Relaxed structures: Sn2Si3Ge5

In Sn2Si3Ge5, one Sn atom in 6 (site 2 of 2) was replaced by Al, In or Bi. All runs used one cell of 30 atoms, in which the atoms and the lattice relaxed.

Sn2Si3Ge5 (Cm), relaxed in PBE (GPAW):
{"group": "Cm", "cell": {"a": 7.166, "b": 4.14, "c": 17.073, "beta": 98.01}, "sites": [["Ge", "2a", 0.0453, 0, 0.1369], ["Ge", "2a", 0.15, 0.5, 0.95], ["Ge", "2a", 0.2542, 0, 0.7622], ["Ge", "2a", 0.3476, 0.5, 0.543], ["Ge", "2a", 0.4523, 0, 0.356], ["Si", "2a", 0.1022, 0.5, 0.8059], ["Si", "2a", 0.3003, 0.5, 0.4002], ["Si", "2a", 0.4979, 0.5, 0.9941], ["Sn", "2a", 0.2011, 0, 0.6039], ["Sn", "2a", 0.399, 0, 0.1977]]}

Al substituting for Sn (site 2 of 2) in Sn2Si3Ge5 (Cm), 1 in 6, relaxed in PBE (GPAW):
30
Lattice="-0.0051 7.107 0.0011 6.1523 -3.5579 0.0011 -2.0537 -1.1857 -16.9032" pbc="T T T"
Ge 2.057 -1.048 -14.547
Ge 0.121 2.306 -14.547
Ge 3.987 2.302 -14.545
Sn 4.099 -2.373 -13.597
Sn -0.005 4.736 -13.597
Al 2.045 1.181 -13.518
Ge 2.046 1.181 -10.996
Ge 4.1 -2.372 -10.916
Ge -0.005 4.737 -10.916
Si 0.012 0.007 -10.173
Si 4.079 0.005 -10.172
Si 2.044 3.53 -10.172
Ge 0 0 -7.757
Ge 4.103 0 -7.756
Ge 2.051 3.553 -7.756
Sn 2.05 -1.186 -6.693
Sn -0.002 2.369 -6.693
Sn 4.097 2.365 -6.684
Ge 2.048 -1.188 -4.018
Ge -0.005 2.367 -4.018
Ge 4.095 2.364 -4.007
Si 4.097 -2.371 -3.259
Si 2.041 1.178 -3.258
Si -0.005 4.733 -3.259
Ge 4.097 -2.374 -0.825
Ge 2.044 1.18 -0.824
Ge -0.007 4.735 -0.825
Si 4.095 -0.004 -0.052
Si 2.044 3.548 -0.052
Si 6.139 3.544 -0.052

In substituting for Sn (site 2 of 2) in Sn2Si3Ge5 (Cm), 1 in 6, relaxed in PBE (GPAW):
30
Lattice="-0.0051 7.1484 -0.0021 6.1881 -3.5786 -0.0021 -2.0524 -1.185 -16.9728" pbc="T T T"
Ge 2.075 -1.146 -14.669
Ge 0.045 2.37 -14.669
Ge 4.096 2.365 -14.67
Sn 4.134 -2.382 -13.633
Sn 0.005 4.771 -13.633
In 2.067 1.194 -13.536
Ge 4.13 -2.383 -10.935
Ge 2.066 1.193 -10.908
Ge 0.001 4.768 -10.935
Si 0.01 0.006 -10.174
Si 4.121 0.003 -10.176
Si 2.063 3.568 -10.176
Ge -0.004 -0.002 -7.755
Ge 4.139 -0.006 -7.758
Ge 2.065 3.588 -7.758
Sn 2.068 -1.182 -6.718
Sn 0.011 2.382 -6.718
Sn 4.12 2.379 -6.722
Ge 2.063 -1.19 -4.039
Ge 0.001 2.382 -4.039
Ge 4.12 2.379 -4.045
Si 4.125 -2.388 -3.299
Si 2.062 1.19 -3.293
Si -0.006 4.766 -3.299
Ge 4.125 -2.392 -0.863
Ge 2.065 1.192 -0.858
Ge -0.009 4.768 -0.863
Si 0.007 0.004 -0.105
Si 4.124 -0.013 -0.108
Si 2.051 3.578 -0.108

Bi substituting for Sn (site 2 of 2) in Sn2Si3Ge5 (Cm), 1 in 6, relaxed in PBE (GPAW):
30
Lattice="0.0055 7.1909 -0.0089 6.2303 -3.5907 -0.0089 -2.042 -1.1789 -17.0114" pbc="T T T"
Ge 4.258 2.458 -14.767
Ge 2.115 -1.252 -14.746
Ge -0.027 2.458 -14.746
Sn 4.195 -2.373 -13.63
Bi 2.121 1.225 -13.638
Sn 0.042 4.82 -13.63
Ge 4.164 -2.387 -10.932
Ge 0.014 4.799 -10.932
Ge 2.087 1.205 -10.802
Si -0.008 -0.004 -10.17
Si 4.185 0.002 -10.18
Si 2.094 3.623 -10.18
Ge 0.014 0.008 -7.752
Ge 4.172 0.008 -7.764
Ge 2.093 3.61 -7.764
Sn 4.173 2.409 -6.76
Sn 2.095 -1.185 -6.741
Sn 0.022 2.407 -6.741
Ge 2.078 -1.194 -4.055
Ge 0.006 2.397 -4.055
Ge 4.156 2.399 -4.072
Si 4.159 -2.395 -3.329
Si 2.086 1.204 -3.321
Si 0.005 4.799 -3.329
Ge 4.159 -2.389 -0.887
Ge 2.089 1.206 -0.88
Ge 0.011 4.797 -0.887
Si 0.007 0.004 -0.156
Si 4.166 0.01 -0.153
Si 2.092 3.603 -0.153
